Computed properties of Ti2TaGe3 (Pmmm)

Ti2TaGe3 was derived from Ti2TaAl3 (Pmmm; itself made from TiAl by substitution) by replacing Al by Ge.

How was it computed?
We optimised the atoms and lattice with plane-wave PBEsol in our DFT code, keeping the symmetry. For comparison we relaxed it with the hybrid HSE06 (our DFT code).

Computing times, on virtual CPUs of a shared AMD EPYC server
Method | k-points | One run
PBEsol (our DFT code) | 13×9×4 | 23 s on 1 CPU
r2SCAN (our DFT code) | 13×9×4 | 53 s on 1 CPU
r2SCAN-L (VASP) | 13×9×4 | not given
HSE06 (our DFT code) | 11×7×3 | 67 s on 2 CPUs
HSE12s (our DFT code) | 11×7×3 | 69 s on 2 CPUs
PBEsol+DMFT (w2dynamics) | 12×10×4 | not given
One run is the wall time to compute the 6-atom cell from scratch, at fixed geometry with those k-points, plus any analysis of its bands, orbitals and charges, which differs between methods. DMFT's k-points and times are for primitive cells, which can have fewer atoms, and one run covers its bands and all the iterations of its loop.

A machine-learned potential finds that this structure, once disturbed, distorts and gains at least 98 meV per atom. In a related crystal, the Drude plasma energy (mean over directions) still moved with a finer grid through the Fermi surface. The plasma energy is the unscreened one, from the bands' slopes on the Fermi surface, which was sampled on a fine grid of its own, and not on the k-mesh. It is not the plasmon's energy, which is shifted by transitions between bands. Among metals that have been measured, Drude fits to optical data mostly come within 10% of such values for simple and noble metals. They are up to about 40% lower for transition metals and their compounds, and lower still for strongly correlated ones. The mean over directions is a root mean square. Spin-orbit coupling can matter with Ta: in tests on metals with 5d elements, it lowered the plasma energy by 5% typically and 17% at most. The product ρλ of resistivity and mean free path follows from the Fermi surface alone, which was sampled on a fine grid of its own, and not on the k-mesh. It assumes one mean free path λ for all electrons, and gives neither ρ nor λ by itself. The smaller it is, the less resistivity a thin film's or wire's surfaces add. As a guide to real films it is rough: among metals that have been measured, fits to resistivity against thickness match it for some, and are larger for most, at times tenfold. The mean over directions is a harmonic one. Spin-orbit coupling can matter with Ta: in tests on W and Pt, it raised ρλ by 10 to 25%. HSE06 tends to make a metal's bands too wide and its moments too large, so a GGA is often nearer to measurement.

Where are the atoms?
data_Ti2TaGe3
_symmetry_space_group_name_H-M 'Pmmm'
_symmetry_Int_Tables_number 47
_cell_length_a 2.891
_cell_length_b 3.735
_cell_length_c 8.675
_cell_angle_alpha 90
_cell_angle_beta 90
_cell_angle_gamma 90
loop_
_atom_site_label
_atom_site_fract_x
_atom_site_fract_y
_atom_site_fract_z
Ge1 0 0 0.3273
Ge2 0 0 0
Ti1 0.5 0.5 0.1636
Ta1 0.5 0.5 0.5

What is known of its stability?
At 0 K, PBEsol finds it unstable, with imaginary vibration at the zone centre (down to 101i cm⁻¹).

What does the calculation predict?
Method | Formation energy (eV/atom) | Volume per atom (Å³) | Drude plasma energy (mean over directions), in eV | Resistivity times mean free path, ρλ (mean over directions), in 10⁻¹⁶ Ω m²
PBEsol | −0.334 | 15.61 | 5.45 | 8.97
HSE06 | −0.287 | 15.88 | n/a | n/a

It has no band gap in PBEsol. It has none in HSE06 or HSE12s either. Dynamical mean-field theory (PBEsol+DMFT in w2dynamics; U = 3.7 eV and J = 0.57 eV on Ti d) describes the paramagnet at 600 K. Such results depend on U and J. The paramagnet is a Fermi liquid. It has a mass enhancement of 1.1 and no large unscreened d moment.